Crystal record: Na2LiTaS4 (P-42m)

The starting structure is a calculated one from the Open Quantum Materials Database.

Our DFT code relaxed the cell in HSE06, with our DFT code's soft PAW datasets, plane waves to 420 eV, Gaussian smearing of 0.02 eV. That geometry also served for rSCAN (GPAW). A copy was also relaxed with r2SCAN (our DFT code) and the machine-learned potential PET-OMat-S+D3(BJ).

Computing times, on virtual CPUs of a shared AMD EPYC server
Method | k-points | One run
HSE06 (our DFT code) | 4×4×4 | 68 s on 2 CPUs
r2SCAN (our DFT code) | 4×4×4 | 42 s on 1 CPU
rSCAN (GPAW) | 4×4×4 | not given
TPSSh (VASP) | 2×2×2 | not given
PET-OMat-S+D3(BJ) | n/a | under 1 s on 1 CPU
One run is the wall time to compute the 8-atom cell from scratch, at fixed geometry with those k-points, plus any analysis of its bands, orbitals and charges, which differs between methods.

The formation energy's elemental references include the S8 molecule.

The crystal is tetragonal (P-42m). Its primitive cell in extended XYZ format, in Å:
8
Lattice="6.9063 0 0 0 0 -6.9063 0 6.1114 0" pbc="T T T"
Li 3.453 3.056 -3.453
Na 0 0 -3.453
Na 3.453 0 0
S 4.747 1.347 -2.159
S 2.159 4.765 -2.159
S 2.159 1.347 -4.747
S 4.747 4.765 -4.747
Ta 3.453 0 -3.453

Property | Method and value
Band gap (eV) | HSE06 gives 4.19, r2SCAN gives 3.51, rSCAN gives 3.49
Formation energy (eV/atom) | HSE06 gives −1.267, r2SCAN gives −1.325, PET-OMat-S+D3(BJ) gives −1.139
Volume per atom (Å³) | HSE06 gives 36.44, r2SCAN gives 36.09, PET-OMat-S+D3(BJ) gives 34.00
Bulk modulus (GPa) | PET-OMat-S+D3(BJ) gives 11
Harmonic-mean electron mass (m_e) | r2SCAN gives 1.764, rSCAN gives 1.753
Shear modulus (GPa) | PET-OMat-S+D3(BJ) gives 3
Debye temperature from elasticity (K) | PET-OMat-S+D3(BJ) gives 130

In HSE06 the gap is indirect.

At 0 K, HSE06 finds no imaginary vibration at the zone centre, though PET-OMat-S+D3(BJ) finds a vibration that is very soft or unstable.